Relaxed structures: Cu2InMnSe4

In Cu2InMnSe4, one Mn atom in 4 was replaced by Ti, Co or Ni. All runs used one cell of 32 atoms, in which the atoms and the lattice relaxed.

Cu2InMnSe4 (I-42m), spin-polarized, relaxed in r2SCAN:
{"group": "I-42m", "cell": {"a": 5.733, "c": 11.389}, "sites": [["Cu", "4d", 0, 0.5, 0.25], ["In", "2b", 0, 0, 0.5], ["Mn", "2a", 0, 0, 0], ["Se", "8i", 0.241, 0.241, 0.8642]]}

Ti substituting for Mn in Cu2InMnSe4 (I-42m), 1 in 4, spin-polarized, relaxed in r2SCAN:
{"group": "I-4m2", "cell": {"a": 8.117, "c": 22.79}, "sites": [["Cu", "16j", 0.2475, 0.2515, 0.1259], ["In", "4e", 0, 0, 0.2525], ["In", "4f", 0, 0.5, 0.0041], ["Mn", "2b", 0, 0, 0.5], ["Mn", "2c", 0, 0.5, 0.25], ["Mn", "2d", 0, 0.5, 0.75], ["Se", "8i", 0, 0.2372, 0.9342], ["Se", "8i", 0, 0.2397, 0.4314], ["Se", "8i", 0, 0.2555, 0.1833], ["Se", "8i", 0, 0.2615, 0.6806], ["Ti", "2a", 0, 0, 0]]}

Ti substituting for Mn in Cu2InMnSe4 (I-42m), 1 in 4, spin-polarized, relaxed in PBEsol:
{"group": "I-4m2", "cell": {"a": 8.025, "c": 22.508}, "sites": [["Cu", "16j", 0.2484, 0.2515, 0.3742], ["In", "4e", 0, 0, 0.2517], ["In", "4f", 0, 0.5, 0.004], ["Mn", "2b", 0, 0, 0.5], ["Mn", "2c", 0, 0.5, 0.25], ["Mn", "2d", 0, 0.5, 0.75], ["Se", "8i", 0, 0.2339, 0.4313], ["Se", "8i", 0, 0.2363, 0.9327], ["Se", "8i", 0, 0.2614, 0.1829], ["Se", "8i", 0, 0.2655, 0.6811], ["Ti", "2a", 0, 0, 0]]}

Co substituting for Mn in Cu2InMnSe4 (I-42m), 1 in 4, spin-polarized, relaxed in r2SCAN:
{"group": "I-4m2", "cell": {"a": 8.076, "c": 22.722}, "sites": [["Co", "2a", 0, 0, 0], ["Cu", "16j", 0.2472, 0.2484, 0.8761], ["In", "4e", 0, 0, 0.2515], ["In", "4f", 0, 0.5, 0.5007], ["Mn", "2b", 0, 0, 0.5], ["Mn", "2c", 0, 0.5, 0.25], ["Mn", "2d", 0, 0.5, 0.75], ["Se", "8i", 0, 0.2324, 0.9347], ["Se", "8i", 0, 0.2413, 0.432], ["Se", "8i", 0, 0.258, 0.1824], ["Se", "8i", 0, 0.2609, 0.6808]]}

Co substituting for Mn in Cu2InMnSe4 (I-42m), 1 in 4, spin-polarized, relaxed in PBEsol:
{"group": "I-4m2", "cell": {"a": 7.987, "c": 22.303}, "sites": [["Co", "2a", 0, 0, 0], ["Cu", "16j", 0.2471, 0.248, 0.8762], ["In", "4e", 0, 0, 0.2521], ["In", "4f", 0, 0.5, 0.5014], ["Mn", "2b", 0, 0, 0.5], ["Mn", "2c", 0, 0.5, 0.25], ["Mn", "2d", 0, 0.5, 0.75], ["Se", "8i", 0, 0.2247, 0.9348], ["Se", "8i", 0, 0.2364, 0.4321], ["Se", "8i", 0, 0.2629, 0.1824], ["Se", "8i", 0, 0.2669, 0.6801]]}

Ni substituting for Mn in Cu2InMnSe4 (I-42m), 1 in 4, spin-polarized, relaxed in r2SCAN:
{"group": "I-4m2", "cell": {"a": 8.079, "c": 22.628}, "sites": [["Cu", "16j", 0.2458, 0.2471, 0.8764], ["In", "4e", 0, 0, 0.2529], ["In", "4f", 0, 0.5, 0.5003], ["Mn", "2b", 0, 0, 0.5], ["Mn", "2c", 0, 0.5, 0.25], ["Mn", "2d", 0, 0.5, 0.75], ["Ni", "2a", 0, 0, 0], ["Se", "8i", 0, 0.2289, 0.9356], ["Se", "8i", 0, 0.2421, 0.432], ["Se", "8i", 0, 0.2557, 0.1828], ["Se", "8i", 0, 0.262, 0.6795]]}

Ni substituting for Mn in Cu2InMnSe4 (I-42m), 1 in 4, spin-polarized, relaxed in PBEsol:
{"group": "I-4m2", "cell": {"a": 7.992, "c": 22.257}, "sites": [["Cu", "16j", 0.246, 0.248, 0.8766], ["In", "4e", 0, 0, 0.2521], ["In", "4f", 0, 0.5, 0.5018], ["Mn", "2b", 0, 0, 0.5], ["Mn", "2c", 0, 0.5, 0.25], ["Mn", "2d", 0, 0.5, 0.75], ["Ni", "2a", 0, 0, 0], ["Se", "8i", 0, 0.2244, 0.9352], ["Se", "8i", 0, 0.2368, 0.4322], ["Se", "8i", 0, 0.2626, 0.1822], ["Se", "8i", 0, 0.267, 0.6798]]}
